Relaxed structures: TaWS2Se2

The amount of As in TaWS2Se2 was varied, by putting it in place of one S atom (next to 3 W) in cells of 54, 24 and 12 atoms. In each cell the atoms and the lattice relaxed.

As substituting for S (next to 3 W) in TaWS2Se2 (R3m), 5.56% As, relaxed in r2SCAN+D3(BJ):
54
Lattice="4.9778 8.6217 0 4.9773 -8.6215 -0.0002 -3.318 1.9156 -12.523" pbc="T T T"
Se 1.659 -4.79 -11.072
Se 0.006 -1.911 -11.015
Se 3.312 -1.911 -11.018
Se -1.652 0.96 -11.018
Se 1.659 0.958 -11.023
Se 4.97 0.961 -11.018
Se 0.002 3.824 -11.018
Se 3.317 3.824 -11.015
Se 1.66 6.705 -11.011
Se 4.976 -2.87 -7.867
Se 3.321 -0.002 -7.877
Se 6.633 0 -7.867
Se 3.336 -5.758 -7.844
Se 1.658 -2.877 -7.798
Se 0.001 0.021 -7.839
Se 1.642 2.862 -7.839
Se 4.98 2.877 -7.798
Se 3.321 5.746 -7.785
Ta 1.72 -4.825 -6.097
Ta 4.977 -4.719 -6.115
Ta 3.364 -1.875 -6.116
Ta 6.574 -1.88 -6.112
Ta 0.014 -1.844 -6.093
Ta 1.731 0.916 -6.111
Ta 4.965 0.898 -6.116
Ta 8.235 0.923 -6.115
Ta 3.263 3.784 -6.093
S 3.364 -5.774 -4.579
S 1.662 -2.879 -4.618
S 4.973 -2.877 -4.561
S 6.638 0.006 -4.561
S -0.001 0.056 -4.578
S 1.61 2.847 -4.578
S 4.983 2.874 -4.618
S 3.319 5.747 -4.629
S 3.321 -0.001 -4.549
As 4.977 -6.705 -1.808
S 3.31 -3.817 -1.651
S 6.644 -3.817 -1.652
S 1.668 -0.972 -1.652
S 4.977 -0.958 -1.654
S 8.286 -0.972 -1.652
S 3.335 1.915 -1.652
S 6.62 1.916 -1.651
S 4.978 4.79 -1.638
W 3.292 -5.733 -0.178
W 1.663 -2.872 -0.152
W 4.977 -2.868 -0.166
W 0 -0.029 -0.179
W 3.323 -0.003 -0.165
W 6.631 -0.002 -0.166
W 1.685 2.889 -0.179
W 4.978 2.87 -0.152
W 3.315 5.75 -0.153

As substituting for S (next to 3 W) in TaWS2Se2 (R3m), 5.56% As, relaxed in rVV10:
54
Lattice="5.0516 8.7496 0 5.0512 -8.7494 0.0008 -3.3685 1.9448 -12.6253" pbc="T T T"
Se 1.683 -4.86 -11.143
Se 0.004 -1.938 -11.085
Se 3.36 -1.938 -11.088
Se -1.677 0.974 -11.088
Se 1.683 0.973 -11.094
Se 5.042 0.976 -11.088
Se 0.002 3.882 -11.088
Se 3.364 3.882 -11.085
Se 1.684 6.805 -11.082
Se 3.369 -0.001 -7.95
Se 3.379 -5.84 -7.926
Se 1.682 -2.918 -7.881
Se 5.05 -2.913 -7.944
Se 0 0.017 -7.922
Se 6.732 0 -7.944
Se 1.67 2.908 -7.922
Se 5.052 2.919 -7.881
Se 3.369 5.832 -7.871
Ta 5.05 -4.803 -6.163
Ta 3.412 -1.909 -6.159
Ta 6.677 -1.911 -6.156
Ta 1.741 0.939 -6.16
Ta 5.043 0.916 -6.159
Ta 8.368 0.945 -6.163
Ta 1.737 -4.892 -6.144
Ta 0.009 -1.88 -6.141
Ta 3.316 3.849 -6.141
S 3.406 -5.855 -4.606
S 1.685 -2.92 -4.641
S 5.048 -2.924 -4.588
S -0.002 0.049 -4.606
S 3.364 0.002 -4.58
S 6.74 0.007 -4.588
S 1.64 2.894 -4.606
S 5.055 2.917 -4.641
S 3.368 5.833 -4.65
As 5.051 -6.805 -1.842
S 3.36 -3.874 -1.676
S 6.743 -3.874 -1.676
S 1.693 -0.987 -1.677
S 5.052 -0.972 -1.679
S 8.41 -0.986 -1.676
S 3.385 1.944 -1.677
S 6.719 1.944 -1.676
S 5.052 4.861 -1.664
W 3.34 -5.817 -0.181
W 1.688 -2.915 -0.156
W 5.051 -2.911 -0.169
W 0 -0.031 -0.182
W 3.373 -0.003 -0.169
W 6.73 -0.002 -0.169
W 1.711 2.932 -0.182
W 5.052 2.912 -0.156
W 3.364 5.835 -0.157

As substituting for S (next to 3 W) in TaWS2Se2 (R3m), 12.5% As, relaxed in r2SCAN+D3(BJ):
{"group": "R3m", "cell": {"a": 6.659, "c": 37.476}, "sites": [["As", "3a", 0, 0, 0.7858], ["S", "3a", 0, 0, 0.3766], ["S", "9b", 0.0002, 0.5001, 0.7897], ["S", "9b", 0.1681, 0.3361, 0.7117], ["Se", "3a", 0, 0, 0.2928], ["Se", "3a", 0, 0, 0.8725], ["Se", "9b", 0.1674, 0.3347, 0.6244], ["Se", "9b", 0.1679, 0.3357, 0.207], ["Ta", "3a", 0, 0, 0.0041], ["Ta", "9b", 0.1723, 0.3446, 0.3374], ["W", "3a", 0, 0, 0.4956], ["W", "9b", 0.1687, 0.3374, 0.829]]}

As substituting for S (next to 3 W) in TaWS2Se2 (R3m), 12.5% As, relaxed in rVV10:
{"group": "R3m", "cell": {"a": 6.756, "c": 37.759}, "sites": [["As", "3a", 0, 0, 0.7848], ["S", "3a", 0, 0, 0.3792], ["S", "9b", 0.0001, 0.5, 0.7894], ["S", "9b", 0.0046, 0.5023, 0.378], ["Se", "3a", 0, 0, 0.2899], ["Se", "3a", 0, 0, 0.873], ["Se", "9b", 0.0001, 0.5, 0.2914], ["Se", "9b", 0.1678, 0.3356, 0.2076], ["Ta", "3a", 0, 0, 0.0046], ["Ta", "9b", 0.0085, 0.5042, 0.0041], ["W", "3a", 0, 0, 0.4956], ["W", "9b", 0.1686, 0.3373, 0.8289]]}

As substituting for S (next to 3 W) in TaWS2Se2 (R3m), 12.5% As, relaxed in HSE06+D3(BJ):
{"group": "R3m", "cell": {"a": 6.55, "c": 35.859}, "sites": [["As", "3a", 0, 0, 0.716], ["S", "3a", 0, 0, 0.1217], ["S", "9b", 0.0008, 0.5004, 0.1196], ["S", "9b", 0.167, 0.3339, 0.0453], ["Se", "3a", 0, 0, 0.2096], ["Se", "3a", 0, 0, 0.6254], ["Se", "9b", 0.0022, 0.5011, 0.6242], ["Se", "9b", 0.0022, 0.5011, 0.2112], ["Ta", "3a", 0, 0, 0.4957], ["Ta", "9b", 0.0105, 0.5053, 0.4963], ["W", "3a", 0, 0, 0.0042], ["W", "9b", 0.0042, 0.5021, 0.0041]]}

As substituting for S (next to 3 W) in TaWS2Se2 (R3m), 25% As, relaxed in r2SCAN+D3(BJ):
12
Lattice="-1.6664 2.8863 0 1.6664 2.8863 0 0 -1.9242 -25.0315" pbc="T T T"
Se 0 0 -23.504
Se 0 1.924 -20.341
Ta 0 0 -18.621
S 0 1.924 -17.101
S 0 3.848 -14.142
W 0 1.924 -12.653
Se 0 3.848 -10.992
Se 0 0 -7.833
Ta 0 3.848 -6.119
S 0 0 -4.593
As 0 1.924 -1.774
W 0 0 -0.154

As substituting for S (next to 3 W) in TaWS2Se2 (R3m), 25% As, relaxed in rVV10:
12
Lattice="-1.6893 2.9259 0 1.6893 2.9259 0 0 -1.9506 -25.2956" pbc="T T T"
Se 0 0 -23.701
Se 0 1.951 -20.552
Ta 0 0 -18.795
S 0 1.951 -17.254
S 0 3.901 -14.313
W 0 1.951 -12.801
Se 0 3.901 -11.104
Se 0 0 -7.961
Ta 0 3.901 -6.21
S 0 0 -4.663
As 0 1.951 -1.805
W 0 0 -0.121

As substituting for S (next to 3 W) in TaWS2Se2 (R3m), 25% As, relaxed in HSE06+D3(BJ):
12
Lattice="-1.6364 2.8342 0 1.6364 2.8342 0 0 -1.8895 -23.9855" pbc="T T T"
Se 0 0 -22.441
Se 0 1.889 -19.576
Ta 0 0 -17.855
S 0 1.889 -16.325
S 0 3.779 -13.606
W 0 1.889 -12.112
Se 0 3.779 -10.451
Se 0 0 -7.585
Ta 0 3.779 -5.871
S 0 0 -4.329
As 0 1.889 -1.785
W 0 0 -0.13
